Computed properties of Fe2Co4ZnSi (P4/nmm)

Fe2Co4ZnSi was derived from FeCo2Ga (Fm-3m) by replacing Ga by Zn, then making a 2 + 2 superlattice of Zn and Si (001) planes.

Method
The geometry is from PBEsol (VASP, 450 eV cutoff) under symmetry constraints. Single-point runs followed with r2SCAN-L (VASP).

Computing times, on virtual CPUs of a shared AMD EPYC server
Method | k-points | One run
PBEsol (VASP) | 8×8×3 | not given
r2SCAN-L (VASP) | 8×8×3 | not given
r2SCAN (our DFT code) | 8×8×3 | 71 s on 2 CPUs
PBEsol+DMFT (w2dynamics) | 10×10×4 | not given
One run is the wall time to compute the 16-atom cell from scratch, at fixed geometry with those k-points, plus any analysis of its bands, orbitals and charges, which differs between methods. DMFT's k-points and times are for primitive cells, which can have fewer atoms, and one run covers its bands and all the iterations of its loop.

The anisotropy is the energy with the spins across an axis, as a mean over such directions, less that with them along it. Here that axis is the crystal's main axis of symmetry. It is the spin-orbit part alone, with no dipolar or shape energy, for a perfectly ordered crystal at 0 K, from the magnetic force theorem on a finer k-mesh than the one listed (in the first method, 16×16×6). In tests on 17 metals, PBEsol gave the measured sign for 16, but came within a factor of two for only 10. r2SCAN-L is an orbital-free form of r2SCAN, which takes the density's Laplacian in place of the kinetic energy density. The spins were started parallel, and another order may lie lower.

Properties
Formation energy (eV/atom): PBEsol gives −0.262
Spin moment per atom (μB): PBEsol gives 1.25, r2SCAN-L gives 1.26
Volume per atom (Å³): PBEsol gives 10.85
Magnetocrystalline anisotropy (positive for an easy axis), in meV/atom: PBEsol gives 0.016

It has no band gap in PBEsol, and the states at the Fermi level are mainly Co d and Fe d. Dynamical mean-field theory (PBEsol+DMFT in w2dynamics; U = 7.3 eV and J = 0.88 eV on Co d; U = 6.6 eV and J = 0.82 eV on Fe d) describes the paramagnet at 600 K. Such results depend on U and J. The paramagnet is a bad metal, in which d electrons of Fe scatter too strongly to form quasiparticles, so it has no mass enhancement. It has unscreened d moments of up to 2.5 μB.

Stability
At 0 K, PBEsol in our DFT code finds no imaginary vibration at the zone centre.

Structure
The crystal is tetragonal (P4/nmm). Its primitive cell in POSCAR format:
Fe2Co4ZnSi
1.0
0 -3.9299 0
-3.9299 0 0
0 0 -11.238
Fe Co Si Zn
4 8 2 2
Direct
0 0 0.0001
0 0 0.4985
0.5 0.5 0.2515
0.5 0.5 0.7499
0 0.5 0.875
0 0.5 0.375
0.5 0 0.1163
0.5 0 0.6337
0.5 0 0.875
0.5 0 0.375
0 0.5 0.1163
0 0.5 0.6337
0.5 0.5 0.9987
0 0 0.7513
0.5 0.5 0.5032
0 0 0.2468